Relaxed structures: Mo2RhCo

In Mo2RhCo, every Rh atom was replaced by Ni, Ru or Ir. Each began in the structure of Mo2RhCo, and the atoms and the lattice relaxed within its symmetry.

Mo2RhCo (P4/mmm), relaxed in PBEsol (VASP):
{"group": "P4/mmm", "cell": {"a": 3.761, "c": 3.794}, "sites": [["Co", "1a", 0, 0, 0], ["Mo", "2e", 0, 0.5, 0.5], ["Rh", "1c", 0.5, 0.5, 0]]}

Mo2RhCo (P4/mmm), relaxed in r2SCAN+rVV10 (VASP):
{"group": "P4/mmm", "cell": {"a": 3.775, "c": 3.81}, "sites": [["Co", "1a", 0, 0, 0], ["Mo", "2e", 0, 0.5, 0.5], ["Rh", "1c", 0.5, 0.5, 0]]}

Mo2RhCo (P4/mmm), relaxed in vdW-DF-cx (SIESTA):
{"group": "P4/mmm", "cell": {"a": 3.776, "c": 3.805}, "sites": [["Co", "1a", 0, 0, 0], ["Mo", "2e", 0, 0.5, 0.5], ["Rh", "1c", 0.5, 0.5, 0]]}

Mo2NiCo (P4/mmm), relaxed in r2SCAN (VASP) (doubtful):
{"group": "P4/mmm", "cell": {"a": 3.713, "c": 3.716}, "sites": [["Co", "1a", 0, 0, 0], ["Mo", "2e", 0, 0.5, 0.5], ["Ni", "1c", 0.5, 0.5, 0]]}

Mo2NiCo (P4/mmm), relaxed in PBEsol (VASP) (doubtful):
{"group": "P4/mmm", "cell": {"a": 3.698, "c": 3.687}, "sites": [["Co", "1a", 0, 0, 0], ["Mo", "2e", 0, 0.5, 0.5], ["Ni", "1c", 0.5, 0.5, 0]]}

Mo2NiCo (P4/mmm), relaxed in r2SCAN+rVV10 (VASP) (doubtful):
{"group": "P4/mmm", "cell": {"a": 3.707, "c": 3.704}, "sites": [["Co", "1a", 0, 0, 0], ["Mo", "2e", 0, 0.5, 0.5], ["Ni", "1c", 0.5, 0.5, 0]]}

Mo2NiCo (P4/mmm), relaxed in vdW-DF-cx (SIESTA) (doubtful):
{"group": "P4/mmm", "cell": {"a": 3.71, "c": 3.696}, "sites": [["Co", "1a", 0, 0, 0], ["Mo", "2e", 0, 0.5, 0.5], ["Ni", "1c", 0.5, 0.5, 0]]}

Mo2RuCo (P4/mmm), relaxed in r2SCAN (VASP):
{"group": "P4/mmm", "cell": {"a": 3.821, "c": 3.748}, "sites": [["Co", "1a", 0, 0, 0], ["Mo", "2e", 0, 0.5, 0.5], ["Ru", "1c", 0.5, 0.5, 0]]}

Mo2RuCo (P4/mmm), relaxed in PBEsol (VASP):
{"group": "P4/mmm", "cell": {"a": 3.794, "c": 3.734}, "sites": [["Co", "1a", 0, 0, 0], ["Mo", "2e", 0, 0.5, 0.5], ["Ru", "1c", 0.5, 0.5, 0]]}

Mo2RuCo (P4/mmm), relaxed in r2SCAN+rVV10 (VASP):
{"group": "P4/mmm", "cell": {"a": 3.813, "c": 3.739}, "sites": [["Co", "1a", 0, 0, 0], ["Mo", "2e", 0, 0.5, 0.5], ["Ru", "1c", 0.5, 0.5, 0]]}

Mo2RuCo (P4/mmm), relaxed in vdW-DF-cx (SIESTA):
{"group": "P4/mmm", "cell": {"a": 3.806, "c": 3.748}, "sites": [["Co", "1a", 0, 0, 0], ["Mo", "2e", 0, 0.5, 0.5], ["Ru", "1c", 0.5, 0.5, 0]]}

Mo2IrCo (P4/mmm), relaxed in PBEsol (VASP):
{"group": "P4/mmm", "cell": {"a": 3.776, "c": 3.813}, "sites": [["Co", "1a", 0, 0, 0], ["Ir", "1c", 0.5, 0.5, 0], ["Mo", "2e", 0, 0.5, 0.5]]}

Mo2IrCo (P4/mmm), relaxed in r2SCAN+rVV10 (VASP):
{"group": "P4/mmm", "cell": {"a": 3.789, "c": 3.828}, "sites": [["Co", "1a", 0, 0, 0], ["Ir", "1c", 0.5, 0.5, 0], ["Mo", "2e", 0, 0.5, 0.5]]}

Mo2IrCo (P4/mmm), relaxed in vdW-DF-cx (SIESTA):
{"group": "P4/mmm", "cell": {"a": 3.787, "c": 3.819}, "sites": [["Co", "1a", 0, 0, 0], ["Ir", "1c", 0.5, 0.5, 0], ["Mo", "2e", 0, 0.5, 0.5]]}

Mo2NiCo (P4/mmm), held on the lattice of Mo2RhCo, spin-polarized, relaxed in r2SCAN (VASP):
{"group": "P4/mmm", "cell": {"a": 3.782, "c": 3.82}, "sites": [["Co", "1a", 0, 0, 0], ["Mo", "2e", 0, 0.5, 0.5], ["Ni", "1c", 0.5, 0.5, 0]]}

Mo2NiCo (P4/mmm), held on the lattice of Mo2RhCo, spin-polarized, relaxed in PBEsol (VASP):
{"group": "P4/mmm", "cell": {"a": 3.761, "c": 3.794}, "sites": [["Co", "1a", 0, 0, 0], ["Mo", "2e", 0, 0.5, 0.5], ["Ni", "1c", 0.5, 0.5, 0]]}

Mo2NiCo (P4/mmm), held on the lattice of Mo2RhCo, spin-polarized, relaxed in r2SCAN+rVV10 (VASP):
{"group": "P4/mmm", "cell": {"a": 3.774, "c": 3.811}, "sites": [["Co", "1a", 0, 0, 0], ["Mo", "2e", 0, 0.5, 0.5], ["Ni", "1c", 0.5, 0.5, 0]]}

Mo2NiCo (P4/mmm), held on the lattice of Mo2RhCo, spin-polarized, relaxed in vdW-DF-cx (SIESTA):
{"group": "P4/mmm", "cell": {"a": 3.775, "c": 3.806}, "sites": [["Co", "1a", 0, 0, 0], ["Mo", "2e", 0, 0.5, 0.5], ["Ni", "1c", 0.5, 0.5, 0]]}
